Relaxed structures: NbSnS2Se2

Biaxial strain was applied to NbSnS2Se2 in the (0001) plane. Positive strain is tensile. Indices refer to the conventional cell of the ordered crystal (P-3m1). The atoms and the rest of the lattice relaxed, so that the only stress is the imposed one.

NbSnS2Se2 (P-3m1), relaxed in LDA (VASP):
{"group": "P-3m1", "cell": {"a": 3.54, "c": 11.599}, "sites": [["Nb", "1a", 0, 0, 0], ["S", "2d", "1/3", "2/3", 0.6307], ["Se", "2d", "1/3", "2/3", 0.1391], ["Sn", "1b", 0, 0, 0.5]]}

NbSnS2Se2 (P-3m1), -2.4% biaxial strain in the (0001) plane, relaxed in r2SCAN+D3(BJ) (our DFT code):
{"group": "P-3m1", "cell": {"a": 3.497, "c": 12.3}, "sites": [["Nb", "1a", 0, 0, 0], ["S", "2d", "1/3", "2/3", 0.6236], ["Se", "2d", "1/3", "2/3", 0.1331], ["Sn", "1b", 0, 0, 0.5]]}

NbSnS2Se2 (P-3m1), -2.4% biaxial strain in the (0001) plane, relaxed in rVV10 (our DFT code):
{"group": "P-3m1", "cell": {"a": 3.561, "c": 12.244}, "sites": [["Nb", "1a", 0, 0, 0], ["S", "2d", "1/3", "2/3", 0.627], ["Se", "2d", "1/3", "2/3", 0.1358], ["Sn", "1b", 0, 0, 0.5]]}

NbSnS2Se2 (P-3m1), -2.4% biaxial strain in the (0001) plane, relaxed in LDA (VASP):
{"group": "P-3m1", "cell": {"a": 3.455, "c": 11.835}, "sites": [["Nb", "1a", 0, 0, 0], ["S", "2d", "1/3", "2/3", 0.6307], ["Se", "2d", "1/3", "2/3", 0.1396], ["Sn", "1b", 0, 0, 0.5]]}

NbSnS2Se2 (P-3m1), -2.4% biaxial strain in the (0001) plane, relaxed in HSE06+D3(BJ) (our DFT code):
{"group": "P-3m1", "cell": {"a": 3.439, "c": 11.816}, "sites": [["Nb", "1a", 0, 0, 0], ["S", "2d", "1/3", "2/3", 0.6288], ["Se", "2d", "1/3", "2/3", 0.1388], ["Sn", "1b", 0, 0, 0.5]]}

NbSnS2Se2 (P-3m1), -1.2% biaxial strain in the (0001) plane, relaxed in r2SCAN+D3(BJ) (our DFT code):
{"group": "P-3m1", "cell": {"a": 3.54, "c": 12.201}, "sites": [["Nb", "1a", 0, 0, 0], ["S", "2d", "1/3", "2/3", 0.6234], ["Se", "2d", "1/3", "2/3", 0.1327], ["Sn", "1b", 0, 0, 0.5]]}

NbSnS2Se2 (P-3m1), -1.2% biaxial strain in the (0001) plane, relaxed in rVV10 (our DFT code):
{"group": "P-3m1", "cell": {"a": 3.604, "c": 12.131}, "sites": [["Nb", "1a", 0, 0, 0], ["S", "2d", "1/3", "2/3", 0.627], ["Se", "2d", "1/3", "2/3", 0.1355], ["Sn", "1b", 0, 0, 0.5]]}

NbSnS2Se2 (P-3m1), -1.2% biaxial strain in the (0001) plane, relaxed in LDA (VASP):
{"group": "P-3m1", "cell": {"a": 3.497, "c": 11.717}, "sites": [["Nb", "1a", 0, 0, 0], ["S", "2d", "1/3", "2/3", 0.6307], ["Se", "2d", "1/3", "2/3", 0.1393], ["Sn", "1b", 0, 0, 0.5]]}

NbSnS2Se2 (P-3m1), -1.2% biaxial strain in the (0001) plane, relaxed in HSE06+D3(BJ) (our DFT code):
{"group": "P-3m1", "cell": {"a": 3.482, "c": 11.723}, "sites": [["Nb", "1a", 0, 0, 0], ["S", "2d", "1/3", "2/3", 0.6285], ["Se", "2d", "1/3", "2/3", 0.1384], ["Sn", "1b", 0, 0, 0.5]]}

NbSnS2Se2 (P-3m1), +1.2% biaxial strain in the (0001) plane, relaxed in r2SCAN+D3(BJ) (our DFT code):
{"group": "P-3m1", "cell": {"a": 3.626, "c": 12.0}, "sites": [["Nb", "1a", 0, 0, 0], ["S", "2d", "1/3", "2/3", 0.623], ["Se", "2d", "1/3", "2/3", 0.1319], ["Sn", "1b", 0, 0, 0.5]]}

NbSnS2Se2 (P-3m1), +1.2% biaxial strain in the (0001) plane, relaxed in rVV10 (our DFT code):
{"group": "P-3m1", "cell": {"a": 3.692, "c": 11.906}, "sites": [["Nb", "1a", 0, 0, 0], ["S", "2d", "1/3", "2/3", 0.627], ["Se", "2d", "1/3", "2/3", 0.1349], ["Sn", "1b", 0, 0, 0.5]]}

NbSnS2Se2 (P-3m1), +1.2% biaxial strain in the (0001) plane, relaxed in LDA (VASP):
{"group": "P-3m1", "cell": {"a": 3.582, "c": 11.484}, "sites": [["Nb", "1a", 0, 0, 0], ["S", "2d", "1/3", "2/3", 0.6306], ["Se", "2d", "1/3", "2/3", 0.1389], ["Sn", "1b", 0, 0, 0.5]]}

NbSnS2Se2 (P-3m1), +1.2% biaxial strain in the (0001) plane, relaxed in HSE06+D3(BJ) (our DFT code):
{"group": "P-3m1", "cell": {"a": 3.566, "c": 11.538}, "sites": [["Nb", "1a", 0, 0, 0], ["S", "2d", "1/3", "2/3", 0.6278], ["Se", "2d", "1/3", "2/3", 0.1376], ["Sn", "1b", 0, 0, 0.5]]}

NbSnS2Se2 (P-3m1), +2.4% biaxial strain in the (0001) plane, relaxed in r2SCAN+D3(BJ) (our DFT code):
{"group": "P-3m1", "cell": {"a": 3.669, "c": 11.896}, "sites": [["Nb", "1a", 0, 0, 0], ["S", "2d", "1/3", "2/3", 0.6228], ["Se", "2d", "1/3", "2/3", 0.1315], ["Sn", "1b", 0, 0, 0.5]]}

NbSnS2Se2 (P-3m1), +2.4% biaxial strain in the (0001) plane, relaxed in rVV10 (our DFT code):
{"group": "P-3m1", "cell": {"a": 3.736, "c": 11.79}, "sites": [["Nb", "1a", 0, 0, 0], ["S", "2d", "1/3", "2/3", 0.6271], ["Se", "2d", "1/3", "2/3", 0.1346], ["Sn", "1b", 0, 0, 0.5]]}

NbSnS2Se2 (P-3m1), +2.4% biaxial strain in the (0001) plane, relaxed in LDA (VASP):
{"group": "P-3m1", "cell": {"a": 3.625, "c": 11.37}, "sites": [["Nb", "1a", 0, 0, 0], ["S", "2d", "1/3", "2/3", 0.6305], ["Se", "2d", "1/3", "2/3", 0.1386], ["Sn", "1b", 0, 0, 0.5]]}

NbSnS2Se2 (P-3m1), +2.4% biaxial strain in the (0001) plane, relaxed in HSE06+D3(BJ) (our DFT code):
{"group": "P-3m1", "cell": {"a": 3.609, "c": 11.441}, "sites": [["Nb", "1a", 0, 0, 0], ["S", "2d", "1/3", "2/3", 0.6275], ["Se", "2d", "1/3", "2/3", 0.1373], ["Sn", "1b", 0, 0, 0.5]]}

NbSnS2Se2 (P-3m1), +2.4% biaxial strain in the (0001) plane, other dimensions held, relaxed in r2SCAN+D3(BJ) (our DFT code):
{"group": "P-3m1", "cell": {"a": 3.669, "c": 12.102}, "sites": [["Nb", "1a", 0, 0, 0], ["S", "2d", "1/3", "2/3", 0.621], ["Se", "2d", "1/3", "2/3", 0.1295], ["Sn", "1b", 0, 0, 0.5]]}

NbSnS2Se2 (P-3m1), +2.4% biaxial strain in the (0001) plane, other dimensions held, relaxed in rVV10 (our DFT code):
{"group": "P-3m1", "cell": {"a": 3.736, "c": 12.019}, "sites": [["Nb", "1a", 0, 0, 0], ["S", "2d", "1/3", "2/3", 0.625], ["Se", "2d", "1/3", "2/3", 0.1324], ["Sn", "1b", 0, 0, 0.5]]}

NbSnS2Se2 (P-3m1), +2.4% biaxial strain in the (0001) plane, other dimensions held, relaxed in LDA (VASP):
{"group": "P-3m1", "cell": {"a": 3.625, "c": 11.6}, "sites": [["Nb", "1a", 0, 0, 0], ["S", "2d", "1/3", "2/3", 0.6282], ["Se", "2d", "1/3", "2/3", 0.1362], ["Sn", "1b", 0, 0, 0.5]]}

NbSnS2Se2 (P-3m1), +2.4% biaxial strain in the (0001) plane, other dimensions held, relaxed in HSE06+D3(BJ) (our DFT code):
{"group": "P-3m1", "cell": {"a": 3.609, "c": 11.631}, "sites": [["Nb", "1a", 0, 0, 0], ["S", "2d", "1/3", "2/3", 0.6257], ["Se", "2d", "1/3", "2/3", 0.1354], ["Sn", "1b", 0, 0, 0.5]]}
